Computed properties of Pt2SnSb3 (Pm)

The starting structure is a calculated one, made by putting other elements into a structure from the Materials Project or the Crystallography Open Database and relaxing it with the learned potential PET-OMat.

Method
Our DFT code relaxed the cell in r2SCAN, with our DFT code's soft PAW datasets, plane waves to 500 eV, Gaussian smearing of 0.1 eV. A copy was also relaxed with PBEsol (our DFT code), the machine-learned potential PET-MAD-S 1.6 and the hybrid HSE06 (our DFT code).

Computing times, on virtual CPUs of a shared Intel Xeon server
Method | k-points | One run
r2SCAN (our DFT code) | 7×10×6 | 2.2 min on 2 CPUs
r2SCAN (VASP) | 7×10×6 | not given
PBEsol (our DFT code) | 7×10×6 | 2.7 min on 1 CPU
MS-PBEl (VASP) | 7×10×6 | not given
r2SCAN+rVV10+SOC (our DFT code) | 7×10×6 | 3 min on 6 CPUs
HSE06 (our DFT code) | 7×10×6 | 3.6 min on 8 CPUs
PET-MAD-S 1.6 | n/a | under 1 s on 1 CPU
One run is the wall time to compute the 6-atom cell from scratch, at fixed geometry with those k-points, plus any analysis of its bands, orbitals and charges, which differs between methods.

HSE06 tends to make a metal's bands too wide and its moments too large, so a GGA is often nearer to measurement. The density of states is a broadened average over interpolated bands, and can be 20% or more from the value at the Fermi level itself.

Structure
The crystal is monoclinic (Pm). Its primitive cell in extended XYZ format, in Å:
6
Lattice="5.3673 0 -0.006 0 4.0053 0 -0.0941 0 6.6052" pbc="T T T"
Sn 1.099 0 4.201
Sb 4.243 0 2.406
Sb 3.738 2.003 5.701
Sb 1.558 2.003 0.862
Pt -0.092 0 6.597
Pt 2.674 2.003 3.272

Properties
Property | r2SCAN | PBEsol | PET-MAD-S 1.6 | HSE06
Formation energy (eV/atom) | −0.514 | −0.483 | −0.498 | −0.597
Bulk modulus (GPa) | n/a | 112 | 91 | n/a
Density of states within 0.4 eV of E_F (states/eV per atom) | 0.25 | 0.27 | n/a | 0.20
Shear modulus (GPa) | n/a | 47 | 43 | n/a

Stability
At 0 K, PBEsol finds no imaginary vibration at the zone centre.